Tetragonal CaAg2Se2 from first principles

CaAg2Se2 was built from SrAg2Se2 (I4/mmm) by replacing Sr by Ca.

The geometry is from HSE06 (VASP, 450 eV cutoff) under symmetry constraints. Single-point runs followed with RPA@r2SCAN (VASP). Values from r2SCAN (VASP) follow a separate relaxation.

Computing times, on virtual CPUs of a shared Intel Xeon server
Method | k-points | One run
HSE06 (VASP) | 4×4×4 | not given
r2SCAN (VASP) | 7×7×7 | not given
MS0 (VASP) | 7×7×7 | not given
MS2 (GPAW) | 7×7×7 | 6.1 min on 8 CPUs
HSE12s (VASP) | 4×4×4 | not given
RPA@r2SCAN (VASP) | n/a | not given
HSE06+BSE (VASP) | 7×7×7 | not given
One run is the wall time to compute the 5-atom cell from scratch, at fixed geometry with those k-points, plus any analysis of its bands, orbitals and charges, which differs between methods. Semilocal runs correct the energies, forces and stresses of HSE06 (VASP) for a coarse k-mesh, and a single run's time leaves them out. The time of a method with +BSE in its name includes its semilocal bands and screening, but not the run whose gap it borrows. The RPA's time for a cell covers about twenty starts of its program, on the primitive cell and several k-meshes, which count as one run.

A machine-learned potential finds that this structure, once disturbed, distorts and gains at least 74 meV per atom. The RPA's numerical error is about 5 meV per atom in a crystal with a clear gap and 15 in one without, or at times three times that, so it doesn't resolve smaller differences. Optical values are for the mean permittivity over polarisations, from direct transitions, broadened by 0.1 eV or more, and lack excitons, local fields and phonons. They have a k-mesh of their own (14×14×14), which can leave them a few per cent off. For HSE06 they come from its own bands, often on a coarser mesh. The onset of absorption is not the band gap. In tests on known crystals, it was typically 23% too low in PBEsol and 8% too low in r2SCAN, but 9% too high with the hybrid HSE06. In tests on transparent crystals, the index at 589 nm was typically 11% too high in PBEsol and 6% too high in r2SCAN, and 3 or 4% off with the hybrid HSE06. The HSE06 k-mesh is coarse, which can put its gap about 0.05 eV off.

The crystal is tetragonal (I4/mmm). Its primitive cell in fractional coordinates:
a, b, c = 3.98, 3.98, 7.645 Å; α, β, γ = 105.09°, 105.09°, 90°
Se 0.6124 0.6124 0.2248
Se 0.3876 0.3876 0.7752
Ca 0 0 0
Ag 0.75 0.25 0.5
Ag 0.25 0.75 0.5

At 0 K, PBEsol in the program VASP finds almost no stiffness against one strain.

Property | HSE06 | r2SCAN | RPA@r2SCAN
Band gap (eV) | 1.02 | 0.66 | n/a
Formation energy (eV/atom) | −0.838 | −0.852 | −0.835
Volume per atom (Å³) | 22.52 | 22.39 | n/a
Onset of strong absorption (10 per μm), in eV | 2.31 | 1.86 | n/a
Reflectance at 589 nm (%) | 28.6 | 37.1 | n/a
Refractive index at 589 nm | 3.26 | 3.78 | n/a

In HSE06 the gap is indirect; the conduction edge is mainly Se s and Ag s. Local-orbital PBEsol in the program GPAW disagrees on the band gap, giving 0.08 eV. PBEsol in the program VASP disagrees on the band gap, giving 0.15 eV.